Crystal record: AlB5O (C2/m)

This crystal was modelled from B6O (R-3m) by replacing 16.7% of the B by Al in an ordered pattern.

The geometry is from r2SCAN (VASP, 520 eV cutoff) under symmetry constraints. Values from PBEsol (VASP) and the machine-learned potential MACE-MPA-0 follow a separate relaxation.

Computing times, on virtual CPUs of a shared Intel Xeon server
Method | k-points | One run
r2SCAN (VASP) | 7×7×7 | not given
r2SCAN (GPAW) | 7×7×7 | 5.5 min on 8 CPUs
PBEsol (VASP) | 7×7×7 | not given
SCAN (VASP) | 7×7×7 | not given
MACE-MPA-0 | n/a | under 1 s on 1 CPU
One run is the wall time to compute the 14-atom cell from scratch, at fixed geometry with those k-points, plus any analysis of its bands, orbitals and charges, which differs between methods.

The crystal is monoclinic (C2/m). Its primitive cell in extended XYZ format, in Å:
14
Lattice="4.1192 1.7098 2.8145 4.1513 -3.4957 0 4.1192 1.7098 -2.8145" pbc="T T T"
Al 7.761 1.333 0
Al 4.629 -1.409 0
B 7.901 -1.004 1.359
B 7.901 -1.004 -1.359
B 4.488 0.928 1.359
B 4.488 0.928 -1.359
B 10.925 1.034 0
B 10.946 -0.567 0.915
B 10.946 -0.567 -0.915
B 1.444 0.491 0.915
B 1.464 -1.11 0
B 1.444 0.491 -0.915
O 4.769 0.329 0
O 7.621 -0.405 0

Al has 5 B at 2.08 to 2.17 and 1 O at 1.74 Å.

Property | r2SCAN | PBEsol | MACE-MPA-0
Band gap (eV) | 0.89 | 0.60 | n/a
Formation energy (eV/atom) | −0.571 | −0.526 | −0.548
Volume per atom (Å³) | 8.64 | 8.58 | 8.58
Bulk modulus (GPa) | n/a | n/a | 186
Harmonic-mean electron mass (m_e) | 0.361 | 0.374 | n/a
Harmonic-mean hole mass (m_e) | 0.36 | 0.36 | n/a

In r2SCAN the gap is direct.

At 0 K, MACE-MPA-0 finds no imaginary vibration at the zone centre. Its r2SCAN energy of mixing from B6O and Al6O in the R-3m structure is +150 meV/atom.